Relaxed structures: Ba5P4

Films of Ba5P4 with (001) faces were cut to different thicknesses. Each has the bulk's composition, and bare surfaces. The in-plane lattice was held at the bulk's, and all atoms relaxed.

Ba5P4 (Cmce), relaxed in HSE06:
{"group": "Cmce", "cell": {"a": 16.609, "b": 8.375, "c": 8.46}, "sites": [["Ba", "4a", 0, 0, 0], ["Ba", "16g", 0.1474, 0.1667, 0.3383], ["P", "8d", 0.1961, 0, 0], ["P", "8f", 0, 0.097, 0.5952]]}

The (001) surface of Ba5P4 (Cmce), 4.2 Å film, relaxed in HSE06:
9
Lattice="8.3711 0 0 -4.1856 8.3008 0 0 0 15.7359" pbc="T T F"
Ba 5.555 2.577 6.624
Ba 1.37 5.723 6.624
P 3.214 0 7.319
Ba 0 0 7.868
P 0 3.235 7.868
P 4.186 5.066 7.868
P 5.157 0 8.417
Ba 2.816 2.577 9.112
Ba -1.37 5.723 9.112

The (001) surface of Ba5P4 (Cmce), 4.2 Å film, relaxed in PBEsol:
9
Lattice="8.258 0 0 -4.129 8.173 0 0 0 15.7359" pbc="T T F"
Ba 5.476 2.534 6.605
Ba 1.347 5.639 6.605
P 3.153 0 7.339
Ba 0 0 7.868
P 0 3.195 7.868
P 4.129 4.978 7.868
P 5.105 0 8.397
Ba 2.782 2.534 9.131
Ba -1.347 5.639 9.131

The (001) surface of Ba5P4 (Cmce), 4.2 Å film, relaxed in r2SCAN:
9
Lattice="8.3942 0 0 -4.1971 8.3132 0 0 0 15.7359" pbc="T T F"
Ba 5.569 2.583 6.609
Ba 1.372 5.731 6.609
P 3.219 0 7.331
Ba 0 0 7.868
P 0 3.246 7.868
P 4.197 5.067 7.868
P 5.176 0 8.404
Ba 2.825 2.583 9.127
Ba -1.372 5.731 9.127

The (001) surface of Ba5P4 (Cmce), 8.3 Å film, relaxed in HSE06:
18
Lattice="8.3711 0 0 -4.1856 8.3008 0 0 0 19.9066" pbc="T T F"
Ba 5.438 2.626 6.647
Ba 1.253 5.675 6.647
P 3.6 0 7.259
Ba 0.253 0 7.63
P -0.137 3.201 7.808
P 4.049 5.1 7.808
P 5.208 0 8.844
Ba 2.724 2.352 9.281
Ba -1.461 5.949 9.281
Ba 6.91 2.352 10.626
Ba 2.724 5.949 10.626
P 1.023 0 11.063
P 4.049 3.201 12.099
P -0.137 5.1 12.099
Ba 4.439 0 12.276
P 7.786 0 12.648
Ba 1.253 2.626 13.259
Ba 5.438 5.675 13.259

The (001) surface of Ba5P4 (Cmce), 8.3 Å film, relaxed in PBEsol:
18
Lattice="8.258 0 0 -4.129 8.173 0 0 0 19.9066" pbc="T T F"
Ba 5.364 2.57 6.671
Ba 1.235 5.603 6.671
P 3.531 0 7.307
Ba 0.263 0 7.629
P -0.131 3.162 7.837
P 3.998 5.011 7.837
P 5.148 0 8.867
Ba 2.682 2.322 9.299
Ba -1.447 5.851 9.299
Ba 6.811 2.322 10.608
Ba 2.682 5.851 10.608
P 1.019 0 11.04
P 3.998 3.162 12.07
P -0.131 5.011 12.07
Ba 4.392 0 12.278
P 7.66 0 12.599
Ba 1.235 2.57 13.235
Ba 5.364 5.603 13.235

The (001) surface of Ba5P4 (Cmce), 8.3 Å film, relaxed in r2SCAN:
18
Lattice="8.3942 0 0 -4.1971 8.3132 0 0 0 19.9066" pbc="T T F"
Ba 5.454 2.623 6.629
Ba 1.257 5.69 6.629
P 3.597 0 7.266
Ba 0.265 0 7.613
P -0.133 3.214 7.8
P 4.064 5.1 7.8
P 5.22 0 8.839
Ba 2.729 2.362 9.282
Ba -1.468 5.951 9.282
Ba 6.926 2.362 10.624
Ba 2.729 5.951 10.624
P 1.023 0 11.068
P 4.064 3.214 12.107
P -0.133 5.1 12.107
Ba 4.462 0 12.294
P 7.794 0 12.641
Ba 1.257 2.623 13.277
Ba 5.454 5.69 13.277

The (001) surface of Ba5P4 (Cmce), 12.5 Å film, relaxed in HSE06:
27
Lattice="8.3711 0 0 -4.1856 8.3008 0 0 0 24.0772" pbc="T T F"
Ba 5.286 2.577 6.655
Ba 1.1 5.723 6.655
P 3.372 0 7.373
Ba 0.148 0 7.582
P -0.272 3.198 7.757
P 3.914 5.103 7.757
P 5.136 0 8.77
Ba 2.573 2.465 9.3
Ba -1.613 5.836 9.3
Ba 6.928 2.369 10.649
Ba 2.743 5.932 10.649
P 0.796 0 11.209
Ba 4.186 0 12.039
P 4.186 3.315 12.039
P 0 4.986 12.039
P 7.575 0 12.868
Ba 1.443 2.369 13.428
Ba -2.743 5.932 13.428
Ba 5.798 2.465 14.778
Ba 1.613 5.836 14.778
P 3.235 0 15.307
P 0.272 3.198 16.321
P 4.458 5.103 16.321
Ba 8.223 0 16.495
P 4.999 0 16.704
Ba 3.085 2.577 17.423
Ba -1.1 5.723 17.423

The (001) surface of Ba5P4 (Cmce), 12.5 Å film, relaxed in PBEsol:
27
Lattice="8.258 0 0 -4.129 8.173 0 0 0 24.0772" pbc="T T F"
Ba 5.189 2.521 6.71
Ba 1.06 5.652 6.71
P 3.291 0 7.498
Ba 0.148 0 7.616
P -0.288 3.161 7.81
P 3.841 5.012 7.81
P 5.093 0 8.823
Ba 2.501 2.443 9.366
Ba -1.628 5.73 9.366
Ba 6.823 2.324 10.658
Ba 2.694 5.849 10.658
P 0.792 0 11.206
Ba 4.129 0 12.039
P 4.129 3.294 12.039
P 0 4.879 12.039
P 7.466 0 12.871
Ba 1.435 2.324 13.42
Ba -2.694 5.849 13.42
Ba 5.757 2.443 14.711
Ba 1.628 5.73 14.711
P 3.165 0 15.254
P 0.288 3.161 16.267
P 4.417 5.012 16.267
Ba 8.11 0 16.461
P 4.967 0 16.579
Ba 3.069 2.521 17.367
Ba -1.06 5.652 17.367

The (001) surface of Ba5P4 (Cmce), 12.5 Å film, relaxed in r2SCAN:
27
Lattice="8.3942 0 0 -4.1971 8.3132 0 0 0 24.0772" pbc="T T F"
Ba 5.285 2.576 6.631
Ba 1.088 5.737 6.631
P 3.359 0 7.395
Ba 0.151 0 7.551
P -0.284 3.209 7.739
P 3.913 5.104 7.739
P 5.145 0 8.764
Ba 2.558 2.479 9.305
Ba -1.639 5.834 9.305
Ba 6.939 2.369 10.639
Ba 2.742 5.944 10.639
P 0.798 0 11.204
Ba 4.197 0 12.039
P 4.197 3.335 12.039
P 0 4.978 12.039
P 7.597 0 12.874
Ba 1.455 2.369 13.439
Ba -2.742 5.944 13.439
Ba 5.836 2.479 14.773
Ba 1.639 5.834 14.773
P 3.249 0 15.314
P 0.284 3.209 16.338
P 4.481 5.104 16.338
Ba 8.243 0 16.526
P 5.035 0 16.682
Ba 3.109 2.576 17.446
Ba -1.088 5.737 17.446

The (001) surface of Ba5P4 (Cmce), 16.7 Å film, relaxed in HSE06:
36
Lattice="8.3711 0 0 -4.1856 8.3008 0 0 0 28.2479" pbc="T T F"
Ba 5.367 2.581 6.627
Ba 1.182 5.72 6.627
P 3.464 0 7.338
Ba 0.236 0 7.544
P -0.193 3.194 7.728
P 3.992 5.107 7.728
P 5.216 0 8.751
Ba 2.652 2.463 9.262
Ba -1.534 5.838 9.262
Ba 6.997 2.347 10.625
Ba 2.812 5.953 10.625
P 0.905 0 11.19
Ba 4.232 0 12.016
P 4.244 3.288 11.987
P 0.058 5.013 11.987
P 7.677 0 12.831
Ba 1.46 2.467 13.391
Ba -2.726 5.834 13.391
Ba 5.645 2.467 14.857
Ba 1.46 5.834 14.857
P 3.492 0 15.417
Ba 0.046 0 16.232
P 0.058 3.288 16.261
P 4.244 5.013 16.261
P 5.091 0 17.058
Ba 2.812 2.347 17.623
Ba -1.374 5.953 17.623
Ba 6.837 2.463 18.986
Ba 2.652 5.838 18.986
P 1.031 0 19.496
P 3.992 3.194 20.52
P -0.193 5.107 20.52
Ba 4.421 0 20.704
P 7.65 0 20.91
Ba 1.182 2.581 21.621
Ba 5.367 5.72 21.621

The (001) surface of Ba5P4 (Cmce), 16.7 Å film, relaxed in PBEsol (doubtful: this method may have relaxed the cell to another structure than the given one):
36
Lattice="8.258 0 0 -4.129 8.173 0 0 0 28.2479" pbc="T T F"
Ba 5.211 2.477 6.792
Ba 1.082 5.696 6.792
Ba 0.309 0 7.765
P -0.272 3.16 7.827
P 3.857 5.013 7.827
P 3.367 0 7.925
P 5.398 0 8.81
Ba 2.442 2.629 9.465
Ba -1.687 5.544 9.465
Ba 6.949 2.28 10.758
Ba 2.82 5.893 10.758
P 0.89 0 11.303
Ba 4.096 0 11.727
P 4.256 3.309 12.005
P 0.127 4.864 12.005
P 7.571 0 12.964
Ba 1.566 2.353 13.529
Ba -2.563 5.82 13.529
Ba 5.695 2.353 14.719
Ba 1.566 5.82 14.719
P 3.442 0 15.284
P 0.127 3.309 16.243
P 4.256 4.864 16.243
Ba 8.225 0 16.521
P 5.019 0 16.945
Ba 2.82 2.28 17.49
Ba -1.309 5.893 17.49
Ba 6.571 2.629 18.783
Ba 2.442 5.544 18.783
P 1.269 0 19.438
P 7.496 0 20.323
P 3.857 3.16 20.421
P -0.272 5.013 20.421
Ba 4.438 0 20.483
Ba 1.082 2.477 21.456
Ba 5.211 5.696 21.456

The (001) surface of Ba5P4 (Cmce), 16.7 Å film, relaxed in r2SCAN:
36
Lattice="8.3942 0 0 -4.1971 8.3132 0 0 0 28.2479" pbc="T T F"
Ba 5.37 2.576 6.605
Ba 1.173 5.738 6.605
P 3.452 0 7.379
Ba 0.246 0 7.52
P -0.202 3.205 7.707
P 3.995 5.108 7.707
P 5.245 0 8.739
Ba 2.637 2.49 9.265
Ba -1.56 5.824 9.265
Ba 7.022 2.348 10.62
Ba 2.825 5.965 10.62
P 0.908 0 11.197
Ba 4.235 0 11.985
P 4.269 3.31 11.978
P 0.072 5.004 11.978
P 7.7 0 12.848
Ba 1.49 2.463 13.411
Ba -2.707 5.85 13.411
Ba 5.687 2.463 14.837
Ba 1.49 5.85 14.837
P 3.503 0 15.4
Ba 0.038 0 16.263
P 0.072 3.31 16.27
P 4.269 5.004 16.27
P 5.105 0 17.051
Ba 2.825 2.348 17.628
Ba -1.372 5.965 17.628
Ba 6.834 2.49 18.983
Ba 2.637 5.824 18.983
P 1.048 0 19.509
P 3.995 3.205 20.541
P -0.202 5.108 20.541
Ba 4.443 0 20.728
P 7.649 0 20.869
Ba 1.173 2.576 21.643
Ba 5.37 5.738 21.643
